Relaxed structures: LiAl

In strained LiAl, one Li atom in 16 was replaced by Mg, Ga or Au. All runs used one cell of 32 atoms, in which the atoms and the lattice normal to the strained plane relaxed.

Mg substituting for Li in LiAl (I41/amd), under -0.75% of biaxial strain in the (001) plane, 1 in 16, relaxed in PBEsol (VASP):
{"group": "I-4m2", "cell": {"a": 8.872, "c": 12.909}, "sites": [["Al", "2a", 0, 0, 0], ["Al", "2b", 0, 0, 0.5], ["Al", "4f", 0, 0.5, 0.5011], ["Al", "8h", 0.2491, 0.2509, 0.75], ["Al", "8i", 0, 0.2462, 0.8765], ["Al", "8i", 0, 0.2511, 0.3749], ["Li", "2c", 0, 0.5, 0.25], ["Li", "4e", 0, 0, 0.2504], ["Li", "8g", 0.2497, 0.2497, 0], ["Li", "8i", 0, 0.2446, 0.6219], ["Li", "8i", 0, 0.2512, 0.1258], ["Mg", "2d", 0, 0.5, 0.75]]}

Ga substituting for Li in LiAl (I41/amd), under -0.75% of biaxial strain in the (001) plane, 1 in 16, relaxed in PBEsol (VASP):
{"group": "I-4m2", "cell": {"a": 8.872, "c": 12.843}, "sites": [["Al", "2a", 0, 0, 0], ["Al", "2b", 0, 0, 0.5], ["Al", "4f", 0, 0.5, 0.0011], ["Al", "8h", 0.249, 0.251, 0.25], ["Al", "8i", 0, 0.2507, 0.3747], ["Al", "8i", 0, 0.2509, 0.8745], ["Ga", "2d", 0, 0.5, 0.75], ["Li", "2c", 0, 0.5, 0.25], ["Li", "4e", 0, 0, 0.2494], ["Li", "8g", 0.2491, 0.2491, 0], ["Li", "8i", 0, 0.2496, 0.1251], ["Li", "8i", 0, 0.2507, 0.6251]]}

Au substituting for Li in LiAl (I41/amd), under -0.75% of biaxial strain in the (001) plane, 1 in 16, relaxed in PBEsol (VASP):
32
Lattice="0 8.8716 -0.0318 8.8716 0 0 4.4358 4.4589 -6.4064" pbc="T T T"
Al 8.866 13.263 -6.375
Li 6.49 6.704 -6.349
Li 11.242 6.704 -6.349
Al 4.43 8.679 -6.26
Li 4.43 11.09 -4.985
Li 8.866 6.738 -4.942
Al 6.582 4.484 -4.805
Al 11.15 4.484 -4.805
Al 6.736 8.967 -4.847
Al 10.995 8.967 -4.847
Li 8.866 11.043 -4.758
Au 4.43 6.305 -4.529
Li 8.866 4.535 -3.357
Li 4.43 8.831 -3.386
Al 2.266 2.279 -3.227
Al 6.594 2.279 -3.227
Al 6.718 6.732 -3.244
Al 11.013 6.732 -3.244
Li 8.866 8.792 -3.146
Li 4.43 4.234 -3.039
Al 8.866 2.269 -1.751
Al 4.43 6.682 -1.718
Li 2.088 4.481 -1.583
Li 6.771 4.481 -1.583
Li 2.271 8.94 -1.648
Li 6.589 8.94 -1.648
Al 4.43 2.126 -1.518
Al 8.866 6.565 -1.537
Al 4.43 4.496 -0.115
Li 2.284 6.736 -0.062
Li 6.576 6.736 -0.062
Al 8.866 8.931 -0.137
